Monoclinic Cu2MnCrO4 from first principles

This crystal was modelled from Cu2CoCrO4 (P-3m1) by replacing Co by Mn.

Our DFT code relaxed the cell in PBEsol, with our DFT code's soft PAW datasets, plane waves to 420 eV, Gaussian smearing of 0.1 eV. That geometry also served for r2SCAN (VASP). A copy was also relaxed with the machine-learned potential CHGNet 0.3.0.

Computing times, on virtual CPUs of a shared AMD EPYC server
Method | k-points | One run
PBEsol (our DFT code) | 10×6×3 | 2.2 min on 1 CPU
r2SCAN (VASP) | 10×6×3 | not given
HSE06 (our DFT code) | 10×6×3 | 54 s on 16 CPUs
HSE12s (our DFT code) | 6×3×2 | 73 s on 4 CPUs
CHGNet 0.3.0 | n/a | under 1 s on 1 CPU
PBEsol+DMFT (w2dynamics) | 14×14×4 | not given
One run is the wall time to compute the 16-atom cell from scratch, at fixed geometry with those k-points, plus any analysis of its bands, orbitals and charges, which differs between methods. DMFT's k-points and times are for primitive cells, which can have fewer atoms, and one run covers its bands and all the iterations of its loop.

To within 0.02 Å, the relaxed crystal has the higher symmetry C2/m. In a test of crystals so near a higher symmetry, about one in twenty had stopped over 1 meV per atom short of its minimum. PBEsol often misses the gap of magnetic compounds like this one. The formation energy's elemental references include antiferromagnetic fcc Mn. The density of states is a broadened average over interpolated bands, and can be 20% or more from the value at the Fermi level itself. Bulk Cu2MnCrO4 was computed with one antiparallel order, which can lower its symmetry. At its relaxed geometry under PBEsol, the parallel order ends about 35 meV per magnetic atom higher, and no other order was tried. A review of the runs doubts the volume per atom, spin moment per atom, formation energy and density of states from PBEsol (our DFT code), as the run may have ended in a false, metastable or unconverged electronic or spin state.

The crystal is monoclinic (P2/m). Its primitive cell in fractional coordinates:
a, b, c = 3.006, 5.041, 11.387 Å; α, β, γ = 90.97°, 90°, 90°
O 0 0.3309 0.0902
O 0.5 0.1707 0.9099
O 0 0.3354 0.4114
O 0.5 0.1653 0.5885
O 0.5 0.8293 0.0901
O 0 0.6691 0.9098
O 0.5 0.8347 0.4115
O 0 0.6646 0.5886
Cr 0 0 0.5
Cr 0.5 0.5 0.5
Mn 0 0 0
Mn 0.5 0.5 0
Cu 0 0.3326 0.2505
Cu 0.5 0.1704 0.7496
Cu 0.5 0.8296 0.2504
Cu 0 0.6674 0.7495

Formation energy (eV/atom): PBEsol gives −1.301
Spin moment per atom (μB): PBEsol gives 0.49, r2SCAN gives 0.50
Volume per atom (Å³): PBEsol gives 10.78, CHGNet 0.3.0 gives 11.74
Density of states within 0.4 eV of E_F (states/eV per atom): PBEsol gives 0.32, r2SCAN gives 0.18

It has no band gap in PBEsol, and the states at the Fermi level are mainly Mn d and O p. Dynamical mean-field theory (PBEsol+DMFT in w2dynamics; U = 5.7 eV and J = 0.7 eV on Cr d; U = 6.8 eV and J = 0.76 eV on Mn d; a static U of 8 eV on O p) describes the paramagnet at 600 K. Such results depend on U and J, and a gap is typically 0.6 eV off. The paramagnet is an insulator, whose states are 52% Cr and Mn d just below the gap and 69% just above. It has a gap of about 0.8 eV and unscreened d moments of up to 3.9 μB.

At 0 K, CHGNet 0.3.0 finds it unstable, with imaginary vibration at the zone centre (down to 250i cm⁻¹).